Orthorhombic VNiAs from first principles

The starting structure is Materials Project mp-1101976.

VASP relaxed the atoms and the lattice in PBE, with PBE PAW potentials (V_pv, Ni_pv, As), a 520 eV cutoff, Gaussian smearing of 0.1 eV and 5×7×4 k-points along the computed cell's own vectors. The spins are collinear and spin–orbit coupling is left out, so no moment has an orbital part. An atom's moment is the part within a sphere round it, so the atoms' moments needn't add up to the cell's.

Computing times, on virtual CPUs of a shared server
Method | k-points | Work | Runs | Total CPU time
PBE (VASP) | 5×7×4 | 1 cell of 12 atoms, relaxed | 6 | 4.8 h
A total includes any relaxation, mostly from another method's geometry, and further runs for band edges, spin states, other properties or references, whose cells and meshes can differ.

The PBE formation energy is against the pure elements, each relaxed by the same method, and has no fitted corrections. In a test on known compounds, such values lay typically 0.05 eV per atom from measured enthalpies, and over 0.18 in one case of ten. It doesn't show whether the crystal is stable against other compounds.

The crystal is orthorhombic (Pnma). Its 12-atom cell in fractional coordinates:
a, b, c = 6.115, 3.6, 7.131 Å; α, β, γ = 90°, 90°, 90°
V 0.5272 0.25 0.8432
V 0.0272 0.25 0.6568
V 0.4728 0.75 0.1568
V 0.9728 0.75 0.3432
Ni 0.6466 0.25 0.437
Ni 0.1466 0.25 0.063
Ni 0.3534 0.75 0.563
Ni 0.8534 0.75 0.937
As 0.7698 0.25 0.1322
As 0.2698 0.25 0.3678
As 0.2302 0.75 0.8678
As 0.7302 0.75 0.6322

Spin moments in μB, in the same order of atoms:
PBE: 0.00 0.00 0.00 0.00 0.00 0.00 0.00 0.00 0.00 0.00 0.00 0.00

Property | Method and value
Net spin moment of the 12-atom cell | PBE gives 0.00 μB
Formation energy | PBE gives −0.403 eV/atom
Volume | PBE gives 13.08 Å³ per atom

In PBE the state given has no atom with a moment of 0.1 μB or more, and no gap or one of under 0.1 eV. Its spins started with sizes of 2.5 μB on V and 1.5 μB on Ni. The crystal was first relaxed from a start with parallel spins, and two other patterns of signs were then tried at that geometry. Both ended with much the same moments as the first. An order that wasn't tried may lie lower. The relaxation kept the symmetry of the atoms and their starting spins. Any distortions of under 0.02 Å were then averaged out.